Relaxed structures: MgCd5Se3Te3

In MgCd5Se3Te3, every Mg atom was replaced by Zn or Hg. Each began in the structure of MgCd5Se3Te3, and the atoms and the lattice relaxed within its symmetry.

MgCd5Se3Te3 (Pm), relaxed in PBEsol (GPAW):
{"group": "Pm", "cell": {"a": 7.652, "b": 4.431, "c": 10.825, "beta": 90.07}, "sites": [["Cd", "1a", 0.3373, 0, 0.6649], ["Cd", "1a", 0.9894, 0, 0.0035], ["Cd", "1b", 0.1634, 0.5, 0.318], ["Cd", "1b", 0.5115, 0.5, 0.0115], ["Cd", "1b", 0.8311, 0.5, 0.6818], ["Mg", "1a", 0.6662, 0, 0.3185], ["Se", "1a", 0.9931, 0, 0.247], ["Se", "1b", 0.5043, 0.5, 0.2554], ["Se", "1b", 0.8339, 0.5, 0.9247], ["Te", "1a", 0.3339, 0, 0.9217], ["Te", "1a", 0.6736, 0, 0.5767], ["Te", "1b", 0.1624, 0.5, 0.5764]]}

MgCd5Se3Te3 (Pm), relaxed in r2SCAN (VASP):
{"group": "Pm", "cell": {"a": 7.73, "b": 4.473, "c": 10.953, "beta": 90.06}, "sites": [["Cd", "1a", 0.3373, 0, 0.6655], ["Cd", "1a", 0.9882, 0, 0.0037], ["Cd", "1b", 0.164, 0.5, 0.3172], ["Cd", "1b", 0.5126, 0.5, 0.0129], ["Cd", "1b", 0.8303, 0.5, 0.681], ["Mg", "1a", 0.6667, 0, 0.3188], ["Se", "1a", 0.9903, 0, 0.247], ["Se", "1b", 0.5077, 0.5, 0.2566], ["Se", "1b", 0.8336, 0.5, 0.9239], ["Te", "1a", 0.334, 0, 0.9227], ["Te", "1a", 0.6728, 0, 0.5748], ["Te", "1b", 0.1624, 0.5, 0.5759]]}

MgCd5Se3Te3 (Pm), relaxed in r2SCAN-L (VASP):
{"group": "Pm", "cell": {"a": 7.748, "b": 4.48, "c": 10.98, "beta": 90.05}, "sites": [["Cd", "1a", 0.3375, 0, 0.6658], ["Cd", "1a", 0.9879, 0, 0.0036], ["Cd", "1b", 0.1643, 0.5, 0.3167], ["Cd", "1b", 0.5129, 0.5, 0.0143], ["Cd", "1b", 0.8301, 0.5, 0.6801], ["Mg", "1a", 0.6669, 0, 0.319], ["Se", "1a", 0.9887, 0, 0.2472], ["Se", "1b", 0.5095, 0.5, 0.258], ["Se", "1b", 0.8332, 0.5, 0.9233], ["Te", "1a", 0.3341, 0, 0.9233], ["Te", "1a", 0.6725, 0, 0.5732], ["Te", "1b", 0.1625, 0.5, 0.5755]]}

MgCd5Se3Te3 (Pm), relaxed in WC (SIESTA):
{"group": "Pm", "cell": {"a": 7.638, "b": 4.432, "c": 10.827, "beta": 90.12}, "sites": [["Cd", "1a", 0.3371, 0, 0.6633], ["Cd", "1a", 0.9891, 0, 0.0039], ["Cd", "1b", 0.1624, 0.5, 0.3155], ["Cd", "1b", 0.5122, 0.5, 0.0118], ["Cd", "1b", 0.8317, 0.5, 0.6843], ["Mg", "1a", 0.6656, 0, 0.3197], ["Se", "1a", 0.993, 0, 0.2467], ["Se", "1b", 0.5031, 0.5, 0.2552], ["Se", "1b", 0.8347, 0.5, 0.9264], ["Te", "1a", 0.3341, 0, 0.9208], ["Te", "1a", 0.6754, 0, 0.5778], ["Te", "1b", 0.1616, 0.5, 0.5746]]}

ZnCd5Se3Te3 (Pm), relaxed in r2SCAN (VASP):
{"group": "Pm", "cell": {"a": 7.681, "b": 4.427, "c": 10.89, "beta": 90.12}, "sites": [["Cd", "1a", 0.3379, 0, 0.3317], ["Cd", "1a", 0.9849, 0, 0.9967], ["Cd", "1b", 0.1645, 0.5, 0.6841], ["Cd", "1b", 0.5163, 0.5, 0.9819], ["Cd", "1b", 0.829, 0.5, 0.3249], ["Se", "1a", 0.9801, 0, 0.7522], ["Se", "1b", 0.5173, 0.5, 0.7381], ["Se", "1b", 0.8324, 0.5, 0.0812], ["Te", "1a", 0.3346, 0, 0.074], ["Te", "1a", 0.6699, 0, 0.4334], ["Te", "1b", 0.1638, 0.5, 0.425], ["Zn", "1a", 0.6694, 0, 0.6769]]}

ZnCd5Se3Te3 (Pm), relaxed in r2SCAN-L (VASP):
{"group": "Pm", "cell": {"a": 7.701, "b": 4.438, "c": 10.927, "beta": 90.14}, "sites": [["Cd", "1a", 0.3369, 0, 0.3312], ["Cd", "1a", 0.9841, 0, 0.9967], ["Cd", "1b", 0.1656, 0.5, 0.6848], ["Cd", "1b", 0.5166, 0.5, 0.9813], ["Cd", "1b", 0.8286, 0.5, 0.3254], ["Se", "1a", 0.9803, 0, 0.7522], ["Se", "1b", 0.5186, 0.5, 0.7376], ["Se", "1b", 0.8321, 0.5, 0.0817], ["Te", "1a", 0.3344, 0, 0.0735], ["Te", "1a", 0.669, 0, 0.4338], ["Te", "1b", 0.1635, 0.5, 0.4256], ["Zn", "1a", 0.6704, 0, 0.6763]]}

ZnCd5Se3Te3 (Pm), relaxed in WC (SIESTA):
{"group": "Pm", "cell": {"a": 7.582, "b": 4.366, "c": 10.762, "beta": 90.12}, "sites": [["Cd", "1a", 0.3384, 0, 0.3315], ["Cd", "1a", 0.9848, 0, 0.9963], ["Cd", "1b", 0.1652, 0.5, 0.6859], ["Cd", "1b", 0.517, 0.5, 0.9806], ["Cd", "1b", 0.8278, 0.5, 0.3234], ["Se", "1a", 0.9811, 0, 0.7521], ["Se", "1b", 0.5166, 0.5, 0.7368], ["Se", "1b", 0.8325, 0.5, 0.0804], ["Te", "1a", 0.335, 0, 0.0737], ["Te", "1a", 0.6702, 0, 0.4344], ["Te", "1b", 0.1629, 0.5, 0.4258], ["Zn", "1a", 0.6684, 0, 0.6792]]}

HgCd5Se3Te3 (Pm), relaxed in PBEsol (GPAW):
{"group": "Pm", "cell": {"a": 7.698, "b": 4.443, "c": 10.883, "beta": 90.06}, "sites": [["Cd", "1a", 0.331, 0, 0.6658], ["Cd", "1a", 0.9889, 0, 0.0037], ["Cd", "1b", 0.1654, 0.5, 0.3148], ["Cd", "1b", 0.5124, 0.5, 0.0076], ["Cd", "1b", 0.8353, 0.5, 0.683], ["Hg", "1a", 0.668, 0, 0.3269], ["Se", "1a", 0.9995, 0, 0.245], ["Se", "1b", 0.5004, 0.5, 0.2494], ["Se", "1b", 0.8348, 0.5, 0.9249], ["Te", "1a", 0.3324, 0, 0.9209], ["Te", "1a", 0.6703, 0, 0.5846], ["Te", "1b", 0.1614, 0.5, 0.5733]]}

HgCd5Se3Te3 (Pm), relaxed in r2SCAN (VASP):
{"group": "Pm", "cell": {"a": 7.781, "b": 4.502, "c": 10.996, "beta": 90.13}, "sites": [["Cd", "1a", 0.33, 0, 0.6656], ["Cd", "1a", 0.9882, 0, 0.0034], ["Cd", "1b", 0.1653, 0.5, 0.3141], ["Cd", "1b", 0.5132, 0.5, 0.0081], ["Cd", "1b", 0.8355, 0.5, 0.6823], ["Hg", "1a", 0.6681, 0, 0.3283], ["Se", "1a", 0.9988, 0, 0.2448], ["Se", "1b", 0.5015, 0.5, 0.2498], ["Se", "1b", 0.8351, 0.5, 0.9245], ["Te", "1a", 0.3327, 0, 0.9215], ["Te", "1a", 0.6699, 0, 0.5847], ["Te", "1b", 0.1618, 0.5, 0.5728]]}

HgCd5Se3Te3 (Pm), relaxed in r2SCAN-L (VASP):
{"group": "Pm", "cell": {"a": 7.815, "b": 4.522, "c": 11.043, "beta": 90.12}, "sites": [["Cd", "1a", 0.3296, 0, 0.665], ["Cd", "1a", 0.9887, 0, 0.0034], ["Cd", "1b", 0.1653, 0.5, 0.3141], ["Cd", "1b", 0.5126, 0.5, 0.0078], ["Cd", "1b", 0.8355, 0.5, 0.6833], ["Hg", "1a", 0.6685, 0, 0.328], ["Se", "1a", 0.0003, 0, 0.2446], ["Se", "1b", 0.5003, 0.5, 0.2493], ["Se", "1b", 0.8352, 0.5, 0.9253], ["Te", "1a", 0.3327, 0, 0.9209], ["Te", "1a", 0.6702, 0, 0.5856], ["Te", "1b", 0.1611, 0.5, 0.5726]]}

HgCd5Se3Te3 (Pm), relaxed in WC (SIESTA):
{"group": "Pm", "cell": {"a": 7.675, "b": 4.437, "c": 10.856, "beta": 90.08}, "sites": [["Cd", "1a", 0.3305, 0, 0.6656], ["Cd", "1a", 0.9877, 0, 0.0059], ["Cd", "1b", 0.1668, 0.5, 0.3106], ["Cd", "1b", 0.5137, 0.5, 0.0074], ["Cd", "1b", 0.8363, 0.5, 0.6844], ["Hg", "1a", 0.6649, 0, 0.327], ["Se", "1a", 0.9963, 0, 0.2471], ["Se", "1b", 0.5031, 0.5, 0.2497], ["Se", "1b", 0.8365, 0.5, 0.926], ["Te", "1a", 0.3315, 0, 0.9216], ["Te", "1a", 0.671, 0, 0.584], ["Te", "1b", 0.1616, 0.5, 0.5708]]}
